Relaxed structures: BaNi2As2O8

In BaNi2As2O8, one Ni atom in 8 was replaced by Al or In. All runs used one cell of 52 atoms, in which the atoms and the lattice relaxed.

BaNi2As2O8 (R-3), spin-polarized, relaxed in r2SCAN:
{"group": "R-3", "cell": {"a": 4.947, "c": 23.724}, "sites": [["As", "6c", 0, 0, 0.4271], ["Ba", "3a", 0, 0, 0], ["Ni", "6c", 0, 0, 0.1686], ["O", "6c", 0, 0, 0.357], ["O", "18f", 0.0005, 0.6584, 0.7826]]}

Al substituting for Ni in BaNi2As2O8 (R-3), 1 in 8, spin-polarized, relaxed in r2SCAN:
{"group": "R3", "cell": {"a": 9.878, "c": 23.86}, "sites": [["Al", "3a", 0, 0, 0.1673], ["As", "3a", 0, 0, 0.4275], ["As", "3a", 0, 0, 0.5748], ["As", "9b", 0.1681, 0.8295, 0.9052], ["As", "9b", 0.1688, 0.3391, 0.7607], ["Ba", "3a", 0, 0, 0.9927], ["Ba", "9b", 0.1644, 0.8309, 0.3361], ["Ni", "3a", 0, 0, 0.8299], ["Ni", "9b", 0.0014, 0.5003, 0.169], ["Ni", "9b", 0.1685, 0.3383, 0.1652], ["O", "3a", 0, 0, 0.3578], ["O", "3a", 0, 0, 0.6448], ["O", "9b", 0.002, 0.6636, 0.886], ["O", "9b", 0.0026, 0.8261, 0.7821], ["O", "9b", 0.004, 0.3357, 0.4473], ["O", "9b", 0.0045, 0.8376, 0.4495], ["O", "9b", 0.0084, 0.1715, 0.8831], ["O", "9b", 0.1593, 0.1542, 0.1202], ["O", "9b", 0.1621, 0.0032, 0.2122], ["O", "9b", 0.164, 0.3451, 0.9747], ["O", "9b", 0.1666, 0.8186, 0.6911], ["O", "9b", 0.167, 0.0041, 0.5526]]}

Al substituting for Ni in BaNi2As2O8 (R-3), 1 in 8, spin-polarized, relaxed in PBEsol:
{"group": "R3", "cell": {"a": 9.837, "c": 23.693}, "sites": [["Al", "3a", 0, 0, 0.1674], ["As", "3a", 0, 0, 0.4274], ["As", "3a", 0, 0, 0.5745], ["As", "9b", 0.167, 0.8296, 0.9054], ["As", "9b", 0.1679, 0.3377, 0.7606], ["Ba", "3a", 0, 0, 0.9928], ["Ba", "9b", 0.1645, 0.831, 0.3361], ["Ni", "3a", 0, 0, 0.8302], ["Ni", "9b", 0.0014, 0.5003, 0.1689], ["Ni", "9b", 0.1685, 0.338, 0.1652], ["O", "3a", 0, 0, 0.3567], ["O", "3a", 0, 0, 0.6455], ["O", "9b", 0.0002, 0.3379, 0.1139], ["O", "9b", 0.0046, 0.8348, 0.4492], ["O", "9b", 0.0053, 0.1678, 0.8835], ["O", "9b", 0.0058, 0.6714, 0.2194], ["O", "9b", 0.1584, 0.1553, 0.1197], ["O", "9b", 0.1604, 0.6671, 0.4487], ["O", "9b", 0.1613, 0.0012, 0.2128], ["O", "9b", 0.1642, 0.3434, 0.9758], ["O", "9b", 0.1662, 0.82, 0.6901], ["O", "9b", 0.1678, 0.4968, 0.2192]]}

In substituting for Ni in BaNi2As2O8 (R-3), 1 in 8, spin-polarized, relaxed in r2SCAN:
{"group": "R3", "cell": {"a": 9.987, "c": 23.677}, "sites": [["As", "3a", 0, 0, 0.4247], ["As", "3a", 0, 0, 0.5726], ["As", "9b", 0.0058, 0.5024, 0.4262], ["As", "9b", 0.0083, 0.5049, 0.5748], ["Ba", "3a", 0, 0, 0.0009], ["Ba", "9b", 0.167, 0.3346, 0.3329], ["In", "3a", 0, 0, 0.1716], ["Ni", "3a", 0, 0, 0.8316], ["Ni", "9b", 0.0008, 0.501, 0.1685], ["Ni", "9b", 0.1701, 0.8277, 0.1636], ["O", "3a", 0, 0, 0.3543], ["O", "3a", 0, 0, 0.6429], ["O", "9b", 0.001, 0.3277, 0.7823], ["O", "9b", 0.0015, 0.1633, 0.8847], ["O", "9b", 0.0041, 0.5032, 0.356], ["O", "9b", 0.0064, 0.6688, 0.8846], ["O", "9b", 0.007, 0.5036, 0.645], ["O", "9b", 0.0073, 0.8404, 0.447], ["O", "9b", 0.1542, 0.4864, 0.8869], ["O", "9b", 0.164, 0.668, 0.4495], ["O", "9b", 0.1649, 0.0038, 0.5502], ["O", "9b", 0.1669, 0.6726, 0.7816]]}

In substituting for Ni in BaNi2As2O8 (R-3), 1 in 8, spin-polarized, relaxed in PBEsol:
{"group": "R3", "cell": {"a": 9.939, "c": 23.538}, "sites": [["As", "3a", 0, 0, 0.4248], ["As", "3a", 0, 0, 0.5722], ["As", "9b", 0.0067, 0.5023, 0.4262], ["As", "9b", 0.0096, 0.5058, 0.5749], ["Ba", "3a", 0, 0, 0.0017], ["Ba", "9b", 0.1668, 0.832, 0.3326], ["In", "3a", 0, 0, 0.1719], ["Ni", "3a", 0, 0, 0.8318], ["Ni", "9b", 0.0014, 0.5017, 0.1683], ["Ni", "9b", 0.1696, 0.8282, 0.1637], ["O", "3a", 0, 0, 0.3534], ["O", "3a", 0, 0, 0.6434], ["O", "9b", 0.0007, 0.6714, 0.218], ["O", "9b", 0.0016, 0.1807, 0.2212], ["O", "9b", 0.0054, 0.3367, 0.449], ["O", "9b", 0.0063, 0.5034, 0.3551], ["O", "9b", 0.0067, 0.8372, 0.4468], ["O", "9b", 0.009, 0.5057, 0.646], ["O", "9b", 0.1621, 0.0019, 0.8848], ["O", "9b", 0.1663, 0.6704, 0.7808], ["O", "9b", 0.167, 0.6708, 0.4495], ["O", "9b", 0.1677, 0.0039, 0.55]]}
